TaS5 (P21/m)

The starting structure is a calculated one from the Alexandria database (agm002237572).

How was it computed?
r2SCAN+D3(BJ): meta-GGA DFT (our DFT code), gave the structure
HSE06+D3(BJ): hybrid DFT (our DFT code), at the r2SCAN+D3(BJ) geometry
rVV10: plane-wave DFT (our DFT code), relaxed for itself

Computing times, on virtual CPUs of a shared AMD EPYC server
Method | k-points | One run
r2SCAN+D3(BJ) (our DFT code) | 10×3×5 | 69 s on 1 CPU
r2SCAN+D3(BJ) (VASP) | 10×3×5 | not given
rVV10 (our DFT code) | 10×3×5 | 43 s on 1 CPU
mBEEF (VASP) | 10×3×5 | not given
r2SCAN (our DFT code) | 10×3×5 | 42 s on 1 CPU
HSE06+D3(BJ) (our DFT code) | 10×3×5 | 77 s on 6 CPUs
One run is the wall time to compute the 12-atom cell from scratch, at fixed geometry with those k-points, plus any analysis of its bands, orbitals and charges, which differs between methods.

The formation energy's elemental references include the S8 molecule. HSE06+D3(BJ) tends to make a metal's bands too wide and its moments too large, so a GGA is often nearer to measurement. The density of states is a broadened average over interpolated bands, and can be 20% or more from the value at the Fermi level itself.

Where are the atoms?
data_TaS5
_symmetry_space_group_name_H-M 'P21/m'
_symmetry_Int_Tables_number 11
_cell_length_a 3.46
_cell_length_b 11.822
_cell_length_c 6.482
_cell_angle_alpha 90
_cell_angle_beta 105.37
_cell_angle_gamma 90
loop_
_atom_site_label
_atom_site_fract_x
_atom_site_fract_y
_atom_site_fract_z
S1 0.4174 0.25 0.1927
S2 0.8537 0.05 0.0777
S3 0.1462 0.1629 0.6644
Ta1 0.2299 0.75 0.0853

What does the calculation predict?
Property | Method and value
Formation energy (eV/atom) | r2SCAN+D3(BJ) gives −0.635, rVV10 gives −0.594
Volume per atom (Å³) | r2SCAN+D3(BJ) gives 21.30, rVV10 gives 22.01
Bulk modulus (GPa) | rVV10 gives 34
Density of states within 0.4 eV of E_F (states/eV per atom) | r2SCAN+D3(BJ) gives 0.26, HSE06+D3(BJ) gives 0.20, rVV10 gives 0.31
Shear modulus (GPa) | rVV10 gives 16
Highest phonon at Γ (cm⁻¹) | rVV10 gives 494

It has no band gap in r2SCAN+D3(BJ), and the states at the Fermi level are mainly S p and Ta d. It has none in HSE06+D3(BJ) either.

What is known of its stability?
At 0 K, rVV10 finds no imaginary vibration at the zone centre.